Relaxed structures: La6AsP3Se2

Biaxial strain was applied to La6AsP3Se2 in the (100) plane. Positive strain is tensile. Indices refer to the conventional cell of the ordered crystal (C2). The atoms and the rest of the lattice relaxed, so that the only stress is the imposed one.

La6AsP3Se2 (C2), relaxed in HSE06 (our DFT code):
{"group": "C2", "cell": {"a": 7.433, "b": 12.922, "c": 7.429, "beta": 109.53}, "sites": [["As", "2a", 0, 0.0854, 0], ["La", "4c", 0.2468, 0.5747, 0.2521], ["La", "4c", 0.2471, 0.4233, 0.7478], ["La", "4c", 0.2472, 0.752, 0.7477], ["P", "2a", 0, 0.4151, 0], ["P", "2b", 0, 0.5848, 0.5], ["P", "2b", 0, 0.916, 0.5], ["Se", "2a", 0, 0.7501, 0], ["Se", "2b", 0, 0.2489, 0.5]]}

La6AsP3Se2 (C2), relaxed in HISS+SOC (our DFT code):
{"group": "C2", "cell": {"a": 7.438, "b": 12.93, "c": 7.434, "beta": 109.54}, "sites": [["As", "2a", 0, 0.0854, 0], ["La", "4c", 0.2469, 0.5745, 0.2521], ["La", "4c", 0.2472, 0.4235, 0.7478], ["La", "4c", 0.2472, 0.7519, 0.7478], ["P", "2a", 0, 0.415, 0], ["P", "2b", 0, 0.5849, 0.5], ["P", "2b", 0, 0.9159, 0.5], ["Se", "2a", 0, 0.7501, 0], ["Se", "2b", 0, 0.249, 0.5]]}

La6AsP3Se2 (C2), relaxed in LDA (CP2K):
{"group": "C2", "cell": {"a": 7.329, "b": 12.739, "c": 7.324, "beta": 109.51}, "sites": [["As", "2a", 0, 0.0852, 0], ["La", "4c", 0.2471, 0.5759, 0.2518], ["La", "4c", 0.2474, 0.4223, 0.7479], ["La", "4c", 0.2474, 0.7518, 0.7478], ["P", "2a", 0, 0.4151, 0], ["P", "2b", 0, 0.5848, 0.5], ["P", "2b", 0, 0.9161, 0.5], ["Se", "2a", 0, 0.7501, 0], ["Se", "2b", 0, 0.2489, 0.5]]}

La6AsP3Se2 (C2), +0.8% biaxial strain in the (100) plane, relaxed in r2SCAN (our DFT code):
{"group": "C2", "cell": {"a": 7.423, "b": 13.076, "c": 7.52, "beta": 109.81}, "sites": [["As", "2a", 0, 0.0853, 0], ["La", "4c", 0.247, 0.5746, 0.2522], ["La", "4c", 0.2473, 0.4234, 0.7479], ["La", "4c", 0.2474, 0.7519, 0.7479], ["P", "2a", 0, 0.4151, 0], ["P", "2b", 0, 0.5848, 0.5], ["P", "2b", 0, 0.9158, 0.5], ["Se", "2a", 0, 0.7501, 0], ["Se", "2b", 0, 0.249, 0.5]]}

La6AsP3Se2 (C2), +0.8% biaxial strain in the (100) plane, relaxed in PBEsol (our DFT code):
{"group": "C2", "cell": {"a": 7.314, "b": 12.889, "c": 7.413, "beta": 109.8}, "sites": [["As", "2b", 0, 0.5853, 0.5], ["La", "4c", 0.2467, 0.0756, 0.7521], ["La", "4c", 0.2472, 0.9224, 0.2477], ["La", "4c", 0.2472, 0.252, 0.2477], ["P", "2a", 0, 0.0849, 0], ["P", "2a", 0, 0.416, 0], ["P", "2b", 0, 0.915, 0.5], ["Se", "2a", 0, 0.7488, 0], ["Se", "2b", 0, 0.2501, 0.5]]}

La6AsP3Se2 (C2), +0.8% biaxial strain in the (100) plane, relaxed in r2SCAN+SOC (our DFT code):
{"group": "C2", "cell": {"a": 7.423, "b": 13.073, "c": 7.519, "beta": 109.81}, "sites": [["As", "2a", 0, 0.0853, 0], ["La", "4c", 0.247, 0.5746, 0.2522], ["La", "4c", 0.2473, 0.4234, 0.7479], ["La", "4c", 0.2474, 0.7519, 0.7479], ["P", "2a", 0, 0.4151, 0], ["P", "2b", 0, 0.5848, 0.5], ["P", "2b", 0, 0.9158, 0.5], ["Se", "2a", 0, 0.7501, 0], ["Se", "2b", 0, 0.249, 0.5]]}

La6AsP3Se2 (C2), +0.8% biaxial strain in the (100) plane, relaxed in HSE06 (our DFT code):
{"group": "C2", "cell": {"a": 7.393, "b": 13.026, "c": 7.488, "beta": 109.81}, "sites": [["As", "2b", 0, 0.5854, 0.5], ["La", "4c", 0.2468, 0.0744, 0.7522], ["La", "4c", 0.2472, 0.9235, 0.2477], ["La", "4c", 0.2472, 0.252, 0.2478], ["P", "2a", 0, 0.0848, 0], ["P", "2a", 0, 0.4159, 0], ["P", "2b", 0, 0.9151, 0.5], ["Se", "2a", 0, 0.749, 0], ["Se", "2b", 0, 0.2501, 0.5]]}

La6AsP3Se2 (C2), +0.8% biaxial strain in the (100) plane, relaxed in HISS+SOC (our DFT code):
{"group": "C2", "cell": {"a": 7.399, "b": 13.033, "c": 7.493, "beta": 109.81}, "sites": [["As", "2b", 0, 0.5854, 0.5], ["La", "4c", 0.2469, 0.0742, 0.7522], ["La", "4c", 0.2472, 0.9237, 0.2478], ["La", "4c", 0.2473, 0.2519, 0.2478], ["P", "2a", 0, 0.0849, 0], ["P", "2a", 0, 0.4158, 0], ["P", "2b", 0, 0.915, 0.5], ["Se", "2a", 0, 0.749, 0], ["Se", "2b", 0, 0.2501, 0.5]]}

La6AsP3Se2 (C2), +1.6% biaxial strain in the (100) plane, relaxed in r2SCAN (our DFT code):
{"group": "C2", "cell": {"a": 7.382, "b": 13.18, "c": 7.58, "beta": 110.09}, "sites": [["As", "2b", 0, 0.5854, 0.5], ["La", "4c", 0.2469, 0.0744, 0.7522], ["La", "4c", 0.2474, 0.9236, 0.2478], ["La", "4c", 0.2474, 0.2519, 0.2479], ["P", "2a", 0, 0.0848, 0], ["P", "2a", 0, 0.4158, 0], ["P", "2b", 0, 0.9151, 0.5], ["Se", "2a", 0, 0.7491, 0], ["Se", "2b", 0, 0.2501, 0.5]]}

La6AsP3Se2 (C2), +1.6% biaxial strain in the (100) plane, relaxed in PBEsol (our DFT code):
{"group": "C2", "cell": {"a": 7.269, "b": 12.991, "c": 7.472, "beta": 110.09}, "sites": [["As", "2a", 0, 0.0854, 0], ["La", "4c", 0.2467, 0.5753, 0.2522], ["La", "4c", 0.2472, 0.4226, 0.7477], ["La", "4c", 0.2473, 0.752, 0.7477], ["P", "2a", 0, 0.415, 0], ["P", "2b", 0, 0.5849, 0.5], ["P", "2b", 0, 0.916, 0.5], ["Se", "2a", 0, 0.7501, 0], ["Se", "2b", 0, 0.2488, 0.5]]}

La6AsP3Se2 (C2), +1.6% biaxial strain in the (100) plane, relaxed in r2SCAN+SOC (our DFT code):
{"group": "C2", "cell": {"a": 7.383, "b": 13.176, "c": 7.579, "beta": 110.09}, "sites": [["As", "2b", 0, 0.5854, 0.5], ["La", "4c", 0.247, 0.0744, 0.7522], ["La", "4c", 0.2474, 0.9236, 0.2478], ["La", "4c", 0.2474, 0.2519, 0.2479], ["P", "2a", 0, 0.0848, 0], ["P", "2a", 0, 0.4158, 0], ["P", "2b", 0, 0.9151, 0.5], ["Se", "2a", 0, 0.7491, 0], ["Se", "2b", 0, 0.2501, 0.5]]}

La6AsP3Se2 (C2), +1.6% biaxial strain in the (100) plane, relaxed in HSE06 (our DFT code):
{"group": "C2", "cell": {"a": 7.354, "b": 13.129, "c": 7.548, "beta": 110.09}, "sites": [["As", "2b", 0, 0.5854, 0.5], ["La", "4c", 0.2468, 0.0742, 0.7522], ["La", "4c", 0.2472, 0.9237, 0.2477], ["La", "4c", 0.2473, 0.252, 0.2478], ["P", "2a", 0, 0.0848, 0], ["P", "2a", 0, 0.4158, 0], ["P", "2b", 0, 0.9151, 0.5], ["Se", "2a", 0, 0.749, 0], ["Se", "2b", 0, 0.2501, 0.5]]}

La6AsP3Se2 (C2), +1.6% biaxial strain in the (100) plane, relaxed in HISS+SOC (our DFT code):
{"group": "C2", "cell": {"a": 7.362, "b": 13.137, "c": 7.553, "beta": 110.09}, "sites": [["As", "2b", 0, 0.5854, 0.5], ["La", "4c", 0.2469, 0.0739, 0.7522], ["La", "4c", 0.2473, 0.924, 0.2478], ["La", "4c", 0.2474, 0.2519, 0.2479], ["P", "2a", 0, 0.0848, 0], ["P", "2a", 0, 0.4157, 0], ["P", "2b", 0, 0.915, 0.5], ["Se", "2a", 0, 0.7491, 0], ["Se", "2b", 0, 0.2501, 0.5]]}

La6AsP3Se2 (C2), +2.4% biaxial strain in the (100) plane, relaxed in r2SCAN (our DFT code):
{"group": "C2", "cell": {"a": 7.342, "b": 13.283, "c": 7.64, "beta": 110.38}, "sites": [["As", "2b", 0, 0.5854, 0.5], ["La", "4c", 0.2469, 0.0741, 0.7522], ["La", "4c", 0.2474, 0.9239, 0.2478], ["La", "4c", 0.2475, 0.2519, 0.248], ["P", "2a", 0, 0.0848, 0], ["P", "2a", 0, 0.4157, 0], ["P", "2b", 0, 0.9151, 0.5], ["Se", "2a", 0, 0.7491, 0], ["Se", "2b", 0, 0.2501, 0.5]]}

La6AsP3Se2 (C2), +2.4% biaxial strain in the (100) plane, relaxed in PBEsol (our DFT code):
{"group": "C2", "cell": {"a": 7.223, "b": 13.093, "c": 7.531, "beta": 110.4}, "sites": [["As", "2a", 0, 0.0854, 0], ["La", "4c", 0.2467, 0.5751, 0.2522], ["La", "4c", 0.2473, 0.4228, 0.7477], ["La", "4c", 0.2473, 0.752, 0.7478], ["P", "2a", 0, 0.415, 0], ["P", "2b", 0, 0.5849, 0.5], ["P", "2b", 0, 0.9159, 0.5], ["Se", "2a", 0, 0.7501, 0], ["Se", "2b", 0, 0.2489, 0.5]]}

La6AsP3Se2 (C2), +2.4% biaxial strain in the (100) plane, relaxed in r2SCAN+SOC (our DFT code):
{"group": "C2", "cell": {"a": 7.342, "b": 13.28, "c": 7.638, "beta": 110.37}, "sites": [["As", "2b", 0, 0.5854, 0.5], ["La", "4c", 0.2469, 0.0741, 0.7522], ["La", "4c", 0.2474, 0.9239, 0.2478], ["La", "4c", 0.2475, 0.2519, 0.248], ["P", "2a", 0, 0.0848, 0], ["P", "2a", 0, 0.4157, 0], ["P", "2b", 0, 0.9151, 0.5], ["Se", "2a", 0, 0.7491, 0], ["Se", "2b", 0, 0.2501, 0.5]]}

La6AsP3Se2 (C2), +2.4% biaxial strain in the (100) plane, relaxed in HSE06 (our DFT code):
{"group": "C2", "cell": {"a": 7.315, "b": 13.233, "c": 7.607, "beta": 110.37}, "sites": [["As", "2a", 0, 0.0854, 0], ["La", "4c", 0.2468, 0.5739, 0.2523], ["La", "4c", 0.2473, 0.424, 0.7477], ["La", "4c", 0.2474, 0.752, 0.7479], ["P", "2a", 0, 0.4151, 0], ["P", "2b", 0, 0.5848, 0.5], ["P", "2b", 0, 0.9158, 0.5], ["Se", "2a", 0, 0.7501, 0], ["Se", "2b", 0, 0.2491, 0.5]]}

La6AsP3Se2 (C2), +2.4% biaxial strain in the (100) plane, relaxed in HISS+SOC (our DFT code):
{"group": "C2", "cell": {"a": 7.324, "b": 13.24, "c": 7.612, "beta": 110.37}, "sites": [["As", "2b", 0, 0.5855, 0.5], ["La", "4c", 0.2468, 0.0737, 0.7523], ["La", "4c", 0.2474, 0.9242, 0.2478], ["La", "4c", 0.2475, 0.252, 0.2479], ["P", "2a", 0, 0.0848, 0], ["P", "2a", 0, 0.4157, 0], ["P", "2b", 0, 0.915, 0.5], ["Se", "2a", 0, 0.7491, 0], ["Se", "2b", 0, 0.2501, 0.5]]}

La6AsP3Se2 (C2), +2.4% biaxial strain in the (100) plane, relaxed in LDA (CP2K):
{"group": "C2", "cell": {"a": 7.196, "b": 13.046, "c": 7.5, "beta": 110.4}, "sites": [["As", "2b", 0, 0.5853, 0.5], ["La", "4c", 0.2471, 0.0751, 0.752], ["La", "4c", 0.2476, 0.923, 0.2478], ["La", "4c", 0.2476, 0.2518, 0.248], ["P", "2a", 0, 0.0848, 0], ["P", "2a", 0, 0.4159, 0], ["P", "2b", 0, 0.915, 0.5], ["Se", "2a", 0, 0.749, 0], ["Se", "2b", 0, 0.2501, 0.5]]}

La6AsP3Se2 (C2), +2.4% biaxial strain in the (100) plane, other dimensions held, relaxed in r2SCAN (our DFT code):
{"group": "C2", "cell": {"a": 7.484, "b": 13.283, "c": 7.64, "beta": 109.96}, "sites": [["As", "2b", 0, 0.5853, 0.5], ["La", "4c", 0.247, 0.0738, 0.7523], ["La", "4c", 0.2473, 0.9241, 0.2479], ["La", "4c", 0.2474, 0.2519, 0.248], ["P", "2a", 0, 0.0846, 0], ["P", "2a", 0, 0.4158, 0], ["P", "2b", 0, 0.9153, 0.5], ["Se", "2a", 0, 0.7492, 0], ["Se", "2b", 0, 0.2501, 0.5]]}

La6AsP3Se2 (C2), +2.4% biaxial strain in the (100) plane, other dimensions held, relaxed in PBEsol (our DFT code):
{"group": "C2", "cell": {"a": 7.379, "b": 13.093, "c": 7.531, "beta": 109.93}, "sites": [["As", "2b", 0, 0.5853, 0.5], ["La", "4c", 0.2468, 0.0748, 0.7523], ["La", "4c", 0.2472, 0.9231, 0.2477], ["La", "4c", 0.2472, 0.252, 0.2478], ["P", "2a", 0, 0.0847, 0], ["P", "2a", 0, 0.416, 0], ["P", "2b", 0, 0.9152, 0.5], ["Se", "2a", 0, 0.749, 0], ["Se", "2b", 0, 0.2501, 0.5]]}

La6AsP3Se2 (C2), +2.4% biaxial strain in the (100) plane, other dimensions held, relaxed in r2SCAN+SOC (our DFT code):
{"group": "C2", "cell": {"a": 7.485, "b": 13.28, "c": 7.638, "beta": 109.96}, "sites": [["As", "2a", 0, 0.0853, 0], ["La", "4c", 0.247, 0.5738, 0.2523], ["La", "4c", 0.2473, 0.4241, 0.7479], ["La", "4c", 0.2474, 0.7519, 0.748], ["P", "2a", 0, 0.4153, 0], ["P", "2b", 0, 0.5846, 0.5], ["P", "2b", 0, 0.9158, 0.5], ["Se", "2a", 0, 0.7501, 0], ["Se", "2b", 0, 0.2492, 0.5]]}

La6AsP3Se2 (C2), +2.4% biaxial strain in the (100) plane, other dimensions held, relaxed in HSE06 (our DFT code):
{"group": "C2", "cell": {"a": 7.453, "b": 13.233, "c": 7.607, "beta": 109.96}, "sites": [["As", "2a", 0, 0.0853, 0], ["La", "4c", 0.2468, 0.5736, 0.2523], ["La", "4c", 0.2472, 0.4243, 0.7478], ["La", "4c", 0.2473, 0.752, 0.7479], ["P", "2a", 0, 0.4152, 0], ["P", "2b", 0, 0.5846, 0.5], ["P", "2b", 0, 0.9158, 0.5], ["Se", "2a", 0, 0.7501, 0], ["Se", "2b", 0, 0.2492, 0.5]]}

La6AsP3Se2 (C2), +2.4% biaxial strain in the (100) plane, other dimensions held, relaxed in HISS+SOC (our DFT code):
{"group": "C2", "cell": {"a": 7.458, "b": 13.24, "c": 7.612, "beta": 109.97}, "sites": [["As", "2a", 0, 0.0854, 0], ["La", "4c", 0.2469, 0.5734, 0.2523], ["La", "4c", 0.2472, 0.4245, 0.7478], ["La", "4c", 0.2474, 0.752, 0.7479], ["P", "2a", 0, 0.4152, 0], ["P", "2b", 0, 0.5847, 0.5], ["P", "2b", 0, 0.9158, 0.5], ["Se", "2a", 0, 0.7501, 0], ["Se", "2b", 0, 0.2492, 0.5]]}
